Relaxed structures from a DFT study of Cu on Sc's site in Sc2O3 (Ia-3)

They can include metastable forms and reference structures, such as a clean host or a free molecule. Learned potentials proposed many of the starting structures, and made any amorphous part.

A periodic cell (CuO48Sc31, charge -1, atomic moments summing to 1 μB), relaxed in r2SCAN:
80
Lattice="0 0 -9.8336 0 9.8336 0 9.8336 0 0" pbc="T T T"
Sc 0.016 0.013 -9.826
Sc 4.898 0.012 -9.798
Sc 4.912 4.931 -9.828
Sc 7.37 7.031 -9.827
Sc 2.468 7.76 -9.795
O 3.634 1.405 -9.079
O 6.3 3.63 -8.901
O 1.388 6.216 -8.894
O 8.45 8.547 -8.896
O 8.898 1.399 -8.551
O 0.929 3.532 -8.549
O 5.84 6.33 -8.543
O 3.924 8.51 -8.474
O 6.226 0.936 -8.438
O 3.616 4.007 -8.448
O 8.536 5.856 -8.437
O 1.279 8.913 -8.422
Sc 4.879 2.422 -7.753
Sc 0.01 7.383 -7.721
Sc 2.098 4.917 -7.377
Sc 7.004 4.917 -7.377
Cu 2.649 9.833 -7.375
Sc 7.737 9.832 -7.377
Sc 0.009 2.45 -7.033
Sc 4.877 7.411 -6.996
O 1.279 0.92 -6.33
O 3.924 1.325 -6.276
O 8.536 3.978 -6.315
O 3.615 5.825 -6.305
O 6.226 8.896 -6.316
O 5.84 3.506 -6.209
O 0.927 6.301 -6.204
O 8.898 8.433 -6.202
O 8.45 1.286 -5.858
O 1.388 3.617 -5.859
O 6.3 6.203 -5.852
O 3.634 8.431 -5.67
Sc 2.467 2.074 -4.957
Sc 4.899 9.822 -4.954
Sc 7.369 2.801 -4.927
Sc 4.911 4.903 -4.925
Sc 9.832 4.91 -4.918
Sc 2.47 7.006 -4.904
Sc 7.371 7.722 -4.913
Sc 0.016 9.82 -4.926
O 6.315 1.29 -3.982
O 3.521 3.61 -3.997
O 8.441 6.202 -3.976
O 1.386 8.536 -3.965
O 0.942 1.388 -3.642
O 8.889 3.52 -3.634
O 3.989 6.276 -3.605
O 5.874 8.44 -3.621
O 3.629 0.941 -3.535
O 6.208 3.975 -3.528
O 1.28 5.845 -3.514
O 8.551 8.892 -3.525
Sc 4.92 2.45 -2.813
Sc 0.001 7.376 -2.801
Sc 2.114 0.001 -2.461
Sc 7.023 0 -2.459
Sc 2.816 4.915 -2.46
Sc 7.721 4.917 -2.459
Sc 0.002 2.458 -2.118
Sc 4.919 7.384 -2.106
O 8.551 0.942 -1.394
O 1.279 3.988 -1.405
O 6.207 5.859 -1.391
O 3.628 8.894 -1.383
O 5.874 1.395 -1.297
O 3.989 3.558 -1.313
O 8.89 6.312 -1.286
O 0.943 8.445 -1.278
O 1.385 1.296 -0.955
O 8.441 3.631 -0.944
O 3.519 6.224 -0.923
O 6.314 8.543 -0.937
Sc 7.371 2.11 -0.005
Sc 2.47 2.825 -0.016
Sc 9.831 4.923 0

A periodic cell (CuO48Sc31, charge +1, atomic moments summing to 0.9 μB), relaxed in r2SCAN:
80
Lattice="0 0 -9.8336 0 9.8336 0 9.8336 0 0" pbc="T T T"
Sc 2.462 7.75 -9.827
O 3.514 1.314 -8.949
O 6.301 3.642 -8.9
O 1.383 6.236 -8.89
O 8.511 8.553 -8.899
O 8.898 1.406 -8.557
O 0.926 3.545 -8.558
O 5.81 6.362 -8.553
O 3.619 3.983 -8.453
O 6.223 0.944 -8.448
O 8.524 5.865 -8.427
O 3.914 8.577 -8.432
O 1.378 8.957 -8.378
Sc 4.907 2.452 -7.767
Sc 0.006 7.354 -7.704
Cu 2.752 0.002 -7.385
Sc 2.104 4.913 -7.379
Sc 7.01 4.915 -7.381
Sc 7.748 9.83 -7.379
Sc 0.004 2.472 -7.059
Sc 4.906 7.379 -6.988
O 1.379 0.872 -6.386
O 3.914 1.243 -6.332
O 8.525 3.961 -6.33
O 3.619 5.841 -6.305
O 6.226 8.883 -6.311
O 5.809 3.464 -6.207
O 0.927 6.283 -6.201
O 8.9 8.418 -6.204
O 8.51 1.272 -5.86
O 1.384 3.591 -5.867
O 6.3 6.186 -5.858
O 3.526 8.502 -5.798
Sc 2.461 2.076 -4.936
Sc 7.377 2.787 -4.928
Sc 4.905 4.897 -4.918
Sc 9.825 4.897 -4.916
Sc 2.442 6.994 -4.906
Sc 7.382 7.708 -4.917
Sc 0.016 9.775 -4.917
Sc 4.927 9.789 -4.926
O 6.314 1.273 -3.998
O 3.516 3.603 -3.999
O 8.443 6.195 -3.976
O 1.397 8.522 -3.947
O 0.948 1.383 -3.678
O 3.638 0.929 -3.557
O 8.886 3.509 -3.643
O 3.977 6.293 -3.623
O 5.86 8.429 -3.628
O 6.205 3.964 -3.536
O 1.276 5.833 -3.521
O 8.554 8.889 -3.53
Sc 4.916 2.453 -2.822
Sc 0.001 7.359 -2.795
Sc 2.812 4.912 -2.463
Sc 7.712 4.912 -2.465
Sc 2.126 9.83 -2.465
Sc 7.028 9.831 -2.465
Sc 0 2.466 -2.132
Sc 4.916 7.37 -2.105
O 8.553 0.939 -1.396
O 1.276 3.99 -1.404
O 6.205 5.86 -1.391
O 3.639 8.899 -1.369
O 5.857 1.401 -1.296
O 3.975 3.529 -1.301
O 8.884 6.316 -1.285
O 0.948 8.444 -1.251
O 1.398 1.305 -0.98
O 8.443 3.631 -0.951
O 3.516 6.222 -0.929
O 6.314 8.554 -0.928
Sc 4.929 0.033 -0.001
Sc 0.017 0.05 -0.013
Sc 7.379 2.12 -0.009
Sc 2.44 2.832 -0.019
Sc 4.904 4.928 -0.009
Sc 9.823 4.93 -0.01
Sc 7.377 7.04 -0.001

A periodic cell (CuO48Sc31, charge -1, atomic moments summing to 1 μB), relaxed in r2SCAN:
80
Lattice="0 0 -9.8336 0 9.8336 0 9.8336 0 0" pbc="T T T"
Sc 2.43 2.783 -9.827
Sc 2.442 7.741 -9.831
O 8.502 8.591 -8.95
O 3.524 1.288 -8.895
O 6.303 3.63 -8.899
O 1.4 6.187 -8.906
O 5.867 6.32 -8.552
O 8.84 1.462 -8.518
O 0.939 3.53 -8.541
O 4.007 8.444 -8.546
O 6.196 0.931 -8.445
O 3.624 3.973 -8.442
O 8.543 5.874 -8.448
O 1.343 8.843 -8.391
Sc 0.029 7.409 -7.756
Sc 4.918 2.456 -7.731
Sc 7.763 0.019 -7.417
Sc 2.104 4.916 -7.378
Sc 7.026 4.919 -7.388
Sc 2.803 9.824 -7.386
Sc 9.823 2.449 -7.036
Sc 4.924 7.384 -7.027
O 1.288 0.941 -6.306
O 8.542 3.985 -6.311
O 3.631 5.854 -6.315
O 6.217 8.902 -6.323
O 3.981 1.4 -6.2
O 5.855 3.526 -6.208
O 0.938 6.311 -6.211
O 8.898 8.445 -6.224
O 1.397 3.63 -5.851
O 6.312 6.206 -5.86
O 3.531 8.542 -5.854
O 8.442 1.289 -5.84
Sc -0.001 0 -4.919
Sc 4.916 0 -4.919
Sc 2.452 2.098 -4.91
Sc 7.376 2.81 -4.915
Sc -0.001 4.916 -4.919
Sc 4.916 4.917 -4.919
Sc 2.455 7.022 -4.924
Sc 7.379 7.736 -4.928
O 6.3 1.291 -3.984
O 3.52 3.628 -3.978
O 8.435 6.203 -3.988
O 1.39 8.543 -3.999
O 0.933 1.389 -3.615
O 8.893 3.522 -3.628
O 3.976 6.306 -3.63
O 5.85 8.433 -3.639
O 3.615 0.93 -3.516
O 6.2 3.979 -3.523
O 1.29 5.849 -3.527
O 8.543 8.892 -3.533
Sc 4.907 2.449 -2.811
Sc 0.007 7.384 -2.803
Sc 7.028 0.009 -2.453
Sc 7.728 4.917 -2.46
Sc 2.804 4.913 -2.45
Sc 2.067 9.815 -2.423
Sc 9.802 2.424 -2.083
Sc 4.913 7.378 -2.107
O 8.488 0.991 -1.448
O 1.287 3.959 -1.39
O 6.207 5.86 -1.396
O 3.634 8.902 -1.394
O 5.824 1.389 -1.292
O 3.965 3.514 -1.286
O 8.892 6.304 -1.298
O 0.992 8.37 -1.321
O 1.328 1.241 -0.889
O 8.431 3.645 -0.933
O 3.528 6.203 -0.94
O 6.308 8.545 -0.943
Sc 4.915 -0.001 -0.003
Sc 7.39 2.092 -0.006
Sc 4.916 4.917 -0.002
Sc 9.832 4.917 -0.002
Sc 7.4 7.049 -0.013
Cu 9.832 9.832 -0.004

A periodic cell (CuO96Sc63, charge -2), relaxed in r2SCAN:
160
Lattice="-9.8336 -9.8336 0 -9.8336 0 -9.8336 0 -9.8336 -9.8336" pbc="T T T"
Cu -19.228 -19.223 -19.226
O -11.378 -11.216 -18.581
O -13.827 -13.369 -18.374
O -16.03 -15.68 -18.264
Sc -12.644 -14.75 -17.212
Sc -11.928 -9.83 -17.244
Sc -14.732 -12.28 -16.856
Sc -9.838 -7.382 -16.861
O -16.03 -13.806 -16.139
O -13.459 -10.761 -16.128
O -8.535 -8.887 -16.124
O -15.681 -18.263 -16.029
O -13.809 -16.138 -16.03
O -10.75 -11.219 -15.996
O -18.265 -16.029 -15.682
O -13.347 -13.454 -15.684
O -11.209 -8.534 -15.651
Sc -9.835 -14.746 -14.752
Sc -17.212 -12.642 -14.752
Sc -12.282 -11.924 -14.75
Sc -9.831 -9.825 -14.751
Sc -12.282 -16.855 -14.731
Sc -14.744 -14.742 -14.743
Sc -7.373 -7.72 -14.749
O -13.371 -18.373 -13.826
O -16.14 -16.028 -13.808
O -11.224 -13.451 -13.808
O -8.433 -11.12 -13.803
O -13.36 -8.543 -13.809
O -10.762 -16.127 -13.459
O -15.685 -13.345 -13.456
O -13.808 -11.223 -13.453
O -8.888 -8.431 -13.45
O -10.774 -6.312 -13.46
O -18.374 -13.825 -13.37
O -8.545 -13.808 -13.359
O -6.21 -8.893 -13.357
O -13.456 -15.683 -13.347
O -11.118 -10.763 -13.338
Sc -14.751 -17.211 -12.643
Sc -9.832 -12.286 -12.644
Sc -16.856 -14.73 -12.282
Sc -11.925 -14.749 -12.282
Sc -12.644 -9.83 -12.288
Sc -7.726 -9.83 -12.29
Sc -2.794 -9.817 -12.283
Sc -11.948 -4.911 -12.293
Sc -9.831 -17.244 -11.928
Sc -14.75 -12.28 -11.925
Sc -4.913 -12.291 -11.948
Sc -9.834 -7.37 -11.94
O -11.217 -18.581 -11.376
O -8.536 -15.651 -11.209
O -13.453 -13.807 -11.224
O -18.581 -11.376 -11.217
O -6.214 -10.777 -11.232
O -15.996 -10.748 -11.222
O -11.119 -8.894 -11.223
O -8.543 -5.859 -11.233
O -10.765 -13.336 -11.118
O -8.897 -11.222 -11.119
O -4.037 -8.454 -11.127
O -13.803 -8.431 -11.121
O -5.859 -6.302 -11.124
O -10.787 -3.533 -11.128
O -11.221 -15.995 -10.75
O -16.128 -13.457 -10.762
O -6.314 -13.458 -10.773
O -13.338 -11.117 -10.765
O -3.534 -11.127 -10.787
O -8.44 -8.544 -10.768
O -11.232 -6.212 -10.779
Sc -2.425 -7.751 -9.869
Sc -7.384 -16.86 -9.838
Sc -14.748 -14.751 -9.834
Sc -9.827 -14.749 -9.831
Sc -12.288 -12.642 -9.831
Sc -17.245 -11.926 -9.831
Sc -7.373 -11.938 -9.833
Sc -14.751 -9.83 -9.826
Sc -9.832 -9.83 -9.832
Sc -4.91 -9.838 -9.84
Sc -12.291 -7.724 -9.832
Sc -7.375 -7.019 -9.834
Sc -9.84 -4.909 -9.839
Sc -12.283 -2.793 -9.818
O -8.433 -13.449 -8.887
O -11.224 -11.117 -8.896
O -16.125 -8.533 -8.889
O -6.324 -8.546 -8.898
O -13.357 -6.208 -8.895
O -3.531 -6.209 -8.907
O -8.45 -3.652 -8.906
O -8.89 -16.123 -8.535
O -13.81 -13.358 -8.545
O -15.651 -11.207 -8.536
O -5.861 -11.232 -8.543
O -10.768 -8.439 -8.545
O -1.028 -8.347 -8.498
O -8.899 -6.322 -8.548
O -11.128 -4.036 -8.456
O -11.122 -13.801 -8.433
O -8.545 -10.767 -8.441
O -13.451 -8.886 -8.432
O -3.654 -8.905 -8.449
O -6.21 -5.854 -8.443
O -8.498 -1.026 -8.349
Sc -9.87 -2.423 -7.752
Sc -9.832 -12.289 -7.725
Sc -14.75 -7.372 -7.721
Sc -4.911 -7.383 -7.743
Sc -7.722 -14.748 -7.373
Sc -16.862 -9.836 -7.384
Sc -11.94 -9.832 -7.372
Sc -7.021 -9.831 -7.375
Sc -7.743 -4.909 -7.385
Sc -2.812 -4.931 -7.387
Sc -9.834 -7.373 -7.02
Sc -4.92 -2.454 -7.026
O -13.46 -10.772 -6.314
O -8.549 -8.896 -6.323
O -11.124 -5.857 -6.304
O -1.292 -5.846 -6.306
O -6.213 -3.979 -6.318
O -8.895 -13.355 -6.21
O -10.779 -11.231 -6.214
O -5.856 -8.441 -6.21
O -3.982 -6.317 -6.212
O -8.907 -3.529 -6.211
O -6.304 -11.123 -5.859
O -11.234 -8.542 -5.86
O -8.443 -6.209 -5.856
O -3.529 -3.636 -5.862
O -6.306 -1.29 -5.848
Sc -12.293 -11.947 -4.913
Sc -9.839 -9.839 -4.91
Sc -4.919 -9.833 -4.914
Sc -7.385 -7.741 -4.91
Sc -2.456 -7.024 -4.919
Sc -4.923 -4.921 -4.923
Sc -0.003 -4.914 -4.916
Sc -7.387 -2.81 -4.933
Sc -4.916 -0.001 -4.916
O -8.456 -11.126 -4.038
O -6.319 -6.211 -3.981
O -1.407 -3.644 -3.99
O -8.907 -8.449 -3.654
O -5.862 -3.528 -3.637
O -3.991 -1.406 -3.646
O -11.129 -10.785 -3.534
O -6.211 -8.905 -3.531
O -3.637 -5.861 -3.53
Sc -9.818 -12.282 -2.794
Sc -4.933 -7.386 -2.811
Sc -7.026 -4.918 -2.456
Sc -7.752 -9.868 -2.425
O -3.646 -3.989 -1.407
O -5.848 -6.304 -1.292
O -8.347 -8.497 -1.027
Sc -4.916 -4.915 -0.003

A periodic cell (CuO96Sc63, atomic moments summing to 1.9 μB), relaxed in r2SCAN:
160
Lattice="-9.8336 -9.8336 0 -9.8336 0 -9.8336 0 -9.8336 -9.8336" pbc="T T T"
O -11.179 -11.098 -18.777
O -13.808 -13.348 -18.383
O -16.043 -15.688 -18.272
Sc -12.642 -14.742 -17.211
Sc -11.913 -9.846 -17.231
Sc -14.751 -12.29 -16.857
Sc -9.819 -7.387 -16.87
O -13.457 -10.773 -16.151
O -16.042 -13.809 -16.141
O -10.769 -11.23 -16.053
O -8.542 -8.897 -16.137
O -15.689 -18.271 -16.042
O -13.81 -16.142 -16.041
O -18.272 -16.042 -15.689
O -13.359 -13.461 -15.691
O -11.225 -8.545 -15.711
Sc -14.752 -14.751 -14.751
Sc -12.293 -11.94 -14.758
Sc -9.835 -9.835 -14.753
Sc -12.29 -16.857 -14.75
Sc -17.212 -12.64 -14.742
Sc -7.372 -7.726 -14.746
O -13.349 -18.384 -13.807
O -16.142 -16.041 -13.809
O -11.23 -13.463 -13.814
O -8.443 -11.124 -13.812
O -13.355 -8.547 -13.815
O -10.773 -16.15 -13.456
O -15.691 -13.358 -13.461
O -13.815 -11.23 -13.464
O -8.897 -8.443 -13.462
O -10.772 -6.312 -13.465
O -13.461 -15.691 -13.359
O -8.547 -13.815 -13.354
O -11.125 -10.772 -13.364
O -6.203 -8.896 -13.355
O -18.384 -13.807 -13.348
Sc -14.742 -17.212 -12.64
Sc -9.837 -12.294 -12.646
Sc -11.94 -14.757 -12.292
Sc -16.857 -14.749 -12.29
Sc -12.647 -9.836 -12.294
Sc -7.728 -9.836 -12.292
Sc -2.798 -9.849 -12.28
Sc -11.941 -4.92 -12.295
Sc -9.847 -17.231 -11.912
Sc -14.758 -12.292 -11.94
Sc -4.921 -12.295 -11.94
Sc -9.832 -7.376 -11.94
O -11.1 -18.777 -11.178
O -8.546 -15.711 -11.225
O -13.464 -13.814 -11.229
O -16.053 -10.768 -11.231
O -6.206 -10.771 -11.225
O -11.123 -8.897 -11.229
O -8.544 -5.856 -11.224
O -10.772 -13.363 -11.124
O -18.778 -11.179 -11.099
O -8.898 -11.229 -11.122
O -13.812 -8.443 -11.123
O -3.957 -8.443 -11.121
O -5.852 -6.312 -11.121
O -10.771 -3.53 -11.126
O -11.231 -16.053 -10.769
O -16.151 -13.455 -10.773
O -6.313 -13.464 -10.771
O -13.364 -11.124 -10.772
O -3.531 -11.126 -10.771
O -8.438 -8.545 -10.77
O -11.225 -6.206 -10.771
Sc -7.387 -16.87 -9.82
Sc -9.835 -14.753 -9.834
Sc -12.295 -12.646 -9.835
Sc -17.232 -11.912 -9.847
Sc -7.376 -11.939 -9.832
Sc -14.754 -9.834 -9.835
Sc -9.834 -9.834 -9.834
Sc -4.915 -9.833 -9.832
Sc -2.437 -7.755 -9.82
Sc -12.292 -7.728 -9.835
Sc -7.374 -7.021 -9.832
Sc -9.833 -4.914 -9.833
Sc -4.917 -4.917 -9.834
Sc -12.281 -2.797 -9.847
O -8.443 -13.462 -8.896
O -11.23 -11.122 -8.897
O -16.138 -8.541 -8.896
O -6.304 -8.543 -8.895
O -13.356 -6.203 -8.896
O -3.517 -6.212 -8.894
O -8.437 -3.614 -8.898
O -0.89 -8.488 -8.568
O -8.897 -16.137 -8.541
O -13.816 -13.355 -8.546
O -15.711 -11.224 -8.546
O -5.857 -11.224 -8.544
O -10.771 -8.438 -8.545
O -8.897 -6.304 -8.543
O -8.569 -0.89 -8.489
O -11.124 -13.812 -8.443
O -8.545 -10.77 -8.438
O -13.463 -8.896 -8.442
O -3.615 -8.899 -8.436
O -6.204 -5.853 -8.438
O -11.123 -3.956 -8.442
Sc -9.821 -2.436 -7.755
Sc -9.836 -12.292 -7.727
Sc -14.748 -7.372 -7.726
Sc -4.911 -7.374 -7.727
Sc -7.727 -14.747 -7.372
Sc -16.87 -9.818 -7.387
Sc -11.941 -9.831 -7.375
Sc -7.022 -9.831 -7.373
Sc -7.728 -4.91 -7.375
Sc -2.811 -4.918 -7.377
Sc -9.832 -7.373 -7.021
Sc -4.926 -2.455 -7.027
O -13.465 -10.771 -6.312
O -8.544 -8.896 -6.303
O -11.121 -5.852 -6.313
O -1.284 -5.86 -6.32
O -6.207 -3.976 -6.308
O -8.896 -13.355 -6.203
O -10.772 -11.224 -6.205
O -5.853 -8.437 -6.203
O -3.977 -6.309 -6.206
O -8.895 -3.517 -6.211
O -6.313 -11.121 -5.852
O -11.225 -8.543 -5.855
O -8.438 -6.204 -5.853
O -3.526 -3.627 -5.858
O -6.32 -1.283 -5.861
Sc -12.296 -11.941 -4.921
Sc -9.833 -9.832 -4.914
Sc -4.917 -9.834 -4.917
Sc -7.375 -7.727 -4.909
Sc -2.456 -7.027 -4.925
Sc -9.834 -4.917 -4.917
Sc -4.916 -4.916 -4.916
Sc -0.001 -4.917 -4.917
Sc -7.378 -2.81 -4.918
Sc -4.917 0 -4.917
O -8.443 -11.122 -3.957
O -6.309 -6.206 -3.976
O -1.396 -3.625 -3.978
O -8.899 -8.437 -3.614
O -5.858 -3.525 -3.626
O -3.98 -1.396 -3.626
O -11.127 -10.77 -3.531
O -6.212 -8.894 -3.516
O -3.626 -5.858 -3.526
Sc -9.849 -12.28 -2.797
Sc -4.918 -7.378 -2.81
Sc -7.027 -4.925 -2.456
Sc -7.755 -9.821 -2.436
O -3.626 -3.979 -1.395
O -5.861 -6.319 -1.284
O -8.489 -8.569 -0.89
Sc -4.917 -4.917 0
Cu 0 0 0

A periodic cell (CuO96Sc63, charge +2), relaxed in r2SCAN:
160
Lattice="-9.8336 -9.8336 0 -9.8336 0 -9.8336 0 -9.8336 -9.8336" pbc="T T T"
O -11.091 -11.064 -18.84
O -13.802 -13.342 -18.392
O -16.05 -15.691 -18.273
Sc -12.643 -14.738 -17.208
Sc -11.929 -9.858 -17.202
Sc -14.76 -12.294 -16.86
Sc -9.788 -7.369 -16.856
O -13.459 -10.778 -16.156
O -16.047 -13.809 -16.144
O -10.778 -11.236 -16.075
O -8.539 -8.906 -16.141
O -15.691 -18.273 -16.049
O -13.811 -16.143 -16.047
O -11.231 -8.547 -15.755
O -18.274 -16.049 -15.692
O -13.365 -13.464 -15.694
Sc -12.295 -16.859 -14.76
Sc -14.755 -14.754 -14.755
Sc -12.3 -11.951 -14.752
Sc -17.208 -12.642 -14.739
Sc -9.833 -9.843 -14.745
Sc -7.369 -7.73 -14.731
O -13.341 -18.391 -13.802
O -16.144 -16.046 -13.811
O -11.231 -13.466 -13.814
O -8.447 -11.124 -13.815
O -13.347 -8.547 -13.821
O -10.778 -16.154 -13.46
O -15.694 -13.365 -13.465
O -13.814 -11.231 -13.467
O -8.901 -8.447 -13.468
O -10.769 -6.313 -13.468
O -13.464 -15.694 -13.366
O -11.124 -10.773 -13.374
O -6.199 -8.897 -13.354
O -18.391 -13.802 -13.341
O -8.548 -13.821 -13.347
Sc -14.738 -17.207 -12.643
Sc -9.835 -12.296 -12.642
Sc -16.86 -14.76 -12.296
Sc -11.951 -14.751 -12.3
Sc -2.811 -9.879 -12.298
Sc -12.642 -9.835 -12.296
Sc -7.728 -9.836 -12.287
Sc -11.937 -4.936 -12.297
Sc -14.751 -12.3 -11.952
Sc -9.861 -17.202 -11.93
Sc -4.935 -12.298 -11.937
Sc -9.831 -7.38 -11.939
O -8.547 -15.757 -11.232
O -13.467 -13.814 -11.231
O -16.075 -10.778 -11.237
O -6.199 -10.765 -11.22
O -11.123 -8.894 -11.23
O -8.543 -5.853 -11.22
O -11.068 -18.837 -11.093
O -10.773 -13.373 -11.123
O -8.895 -11.23 -11.123
O -18.84 -11.093 -11.066
O -13.814 -8.448 -11.124
O -3.912 -8.434 -11.12
O -5.845 -6.319 -11.12
O -10.76 -3.526 -11.128
O -11.237 -16.074 -10.778
O -16.155 -13.46 -10.778
O -6.313 -13.467 -10.769
O -13.374 -11.124 -10.773
O -3.526 -11.127 -10.76
O -8.437 -8.544 -10.772
O -11.22 -6.199 -10.765
Sc -17.201 -11.93 -9.859
Sc -12.298 -2.81 -9.879
Sc -7.369 -16.856 -9.788
Sc -9.843 -14.745 -9.833
Sc -12.296 -12.642 -9.835
Sc -7.38 -11.938 -9.831
Sc -14.745 -9.833 -9.843
Sc -9.834 -9.833 -9.834
Sc -4.922 -9.833 -9.824
Sc -12.287 -7.728 -9.836
Sc -2.465 -7.737 -9.808
Sc -7.371 -7.024 -9.832
Sc -9.824 -4.922 -9.834
Sc -4.917 -4.917 -9.834
O -8.447 -13.467 -8.902
O -11.23 -11.123 -8.895
O -16.14 -8.539 -8.907
O -6.293 -8.543 -8.894
O -13.354 -6.199 -8.898
O -3.512 -6.207 -8.889
O -8.43 -3.592 -8.889
O -0.827 -8.573 -8.601
O -8.599 -0.829 -8.575
O -8.907 -16.14 -8.539
O -13.822 -13.347 -8.547
O -15.755 -11.232 -8.547
O -5.853 -11.219 -8.543
O -10.772 -8.437 -8.544
O -8.894 -6.293 -8.543
O -11.124 -13.814 -8.447
O -8.544 -10.772 -8.437
O -13.468 -8.901 -8.447
O -3.592 -8.889 -8.43
O -6.2 -5.853 -8.436
O -11.12 -3.91 -8.435
Sc -9.836 -12.287 -7.728
Sc -14.732 -7.368 -7.73
Sc -4.916 -7.367 -7.715
Sc -9.806 -2.465 -7.738
Sc -7.73 -14.731 -7.37
Sc -16.856 -9.788 -7.369
Sc -11.939 -9.83 -7.38
Sc -7.025 -9.831 -7.371
Sc -7.716 -4.916 -7.367
Sc -2.807 -4.907 -7.371
Sc -9.832 -7.371 -7.025
Sc -4.929 -2.459 -7.024
O -13.468 -10.77 -6.313
O -8.543 -8.894 -6.293
O -1.276 -5.865 -6.326
O -11.119 -5.845 -6.32
O -6.203 -3.973 -6.301
O -8.898 -13.354 -6.199
O -10.766 -11.22 -6.199
O -5.853 -8.435 -6.2
O -3.973 -6.302 -6.202
O -8.889 -3.512 -6.207
O -11.22 -8.543 -5.852
O -8.436 -6.2 -5.853
O -3.523 -3.621 -5.856
O -6.325 -1.276 -5.865
O -6.319 -11.119 -5.846
Sc -12.298 -11.936 -4.936
Sc -9.834 -9.824 -4.922
Sc -4.917 -9.833 -4.917
Sc -7.367 -7.715 -4.915
Sc -2.459 -7.024 -4.928
Sc -9.834 -4.916 -4.917
Sc -4.912 -4.913 -4.912
Sc 0 -4.916 -4.917
Sc -7.372 -2.807 -4.907
Sc -4.917 0.001 -4.917
O -6.302 -6.202 -3.973
O -1.394 -3.618 -3.975
O -8.436 -11.119 -3.912
O -8.889 -8.43 -3.592
O -5.856 -3.523 -3.62
O -3.976 -1.393 -3.618
O -11.128 -10.76 -3.526
O -6.208 -8.888 -3.512
O -3.62 -5.857 -3.523
Sc -9.879 -12.298 -2.811
Sc -4.907 -7.372 -2.807
Sc -7.738 -9.808 -2.466
Sc -7.024 -4.928 -2.459
O -3.618 -3.975 -1.394
O -5.865 -6.325 -1.275
O -8.576 -8.602 -0.827
Sc -4.917 -4.917 0
Cu 0 0.001 0
